Crystal record: Mn4GaIn (Cmmm)

Mn4GaIn was derived from Mn4GaAl (Cmmm) by replacing Al by In.

We optimised the atoms and lattice with plane-wave r2SCAN in VASP, keeping the symmetry. For comparison we relaxed it with PBEsol (VASP) and the machine-learned potential SevenNet-l3i5.

Computing times, on virtual CPUs of a shared Intel Xeon server
Method | k-points | One run
r2SCAN (VASP) | 10×10×9 | not given
r2SCAN (GPAW) | 10×10×9 | 3.7 min on 8 CPUs
PBEsol (VASP) | 10×10×9 | not given
MGGAC (VASP) | 10×10×9 | not given
SevenNet-l3i5 | n/a | under 1 s on 1 CPU
PBEsol+DMFT (w2dynamics) | 10×10×10 | not given
One run is the wall time to compute the 6-atom cell from scratch, at fixed geometry with those k-points, plus any analysis of its bands, orbitals and charges, which differs between methods. DMFT's k-points and times are for primitive cells, which can have fewer atoms, and one run covers its bands and all the iterations of its loop.

The properties listed below are for a state with no moment on Mn. Bulk Mn4GaIn was computed without spin, since parallel spins gain little or nothing in it. At its relaxed geometry under PBEsol, an antiparallel start keeps its moments and ends about 5 meV per magnetic atom lower, which may be the k-mesh's error, so whether it is magnetic is left open. The formation energy's elemental references include antiferromagnetic fcc Mn. The density of states is a broadened average over interpolated bands, and can be 20% or more from the value at the Fermi level itself. A review of the runs doubts the formation energy from r2SCAN (VASP), as a missing or small moment may come from starting with too little spin, or none.

Property | Method and value
Formation energy (eV/atom) | r2SCAN gives 0.424, PBEsol gives 0.057, SevenNet-l3i5 gives 0.053
Volume per atom (Å³) | r2SCAN gives 12.69, PBEsol gives 12.53, SevenNet-l3i5 gives 13.56
Bulk modulus (GPa) | SevenNet-l3i5 gives 136
Density of states at E_F (states/eV per atom) | r2SCAN gives 0.99, PBEsol gives 1.04

It has no band gap in r2SCAN, and the states at the Fermi level are mainly Mn d. Dynamical mean-field theory (PBEsol+DMFT in w2dynamics; U = 6 eV and J = 0.76 eV on Mn d) describes the paramagnet at 600 K. Such results depend on U and J. The paramagnet is a Fermi liquid. It has a mass enhancement of 1.9 and unscreened d moments of up to 0.7 μB.

At 0 K, SevenNet-l3i5 finds no imaginary vibration in a supercell of 48 atoms. In r2SCAN it is unstable against its elements.

Orthorhombic, Cmmm (No. 65), with a = 3.881 Å, b = 10.120 Å, c = 3.878 Å
In 2c (0, 1/2, 1/2)
Mn 4i (0, 0.3110, 0), 4j (0, 0.1887, 1/2)
Ga 2a (0, 0, 0)